Relaxed structures: CuInSSe

In CuInSSe, a fraction x of the In atoms was replaced by Ga. Every composition used one cell of 12 atoms with 3 of these sites, and the atoms and the lattice relaxed.

CuGaSSe (P3m1), relaxed in PBEsol (VASP):
{"group": "P3m1", "cell": {"a": 3.853, "c": 6.301}, "sites": [["Cu", "1b", "1/3", "2/3", 0.0001], ["Ga", "1a", 0, 0, 0.5109], ["S", "1b", "1/3", "2/3", 0.3581], ["Se", "1a", 0, 0, 0.8826]]}
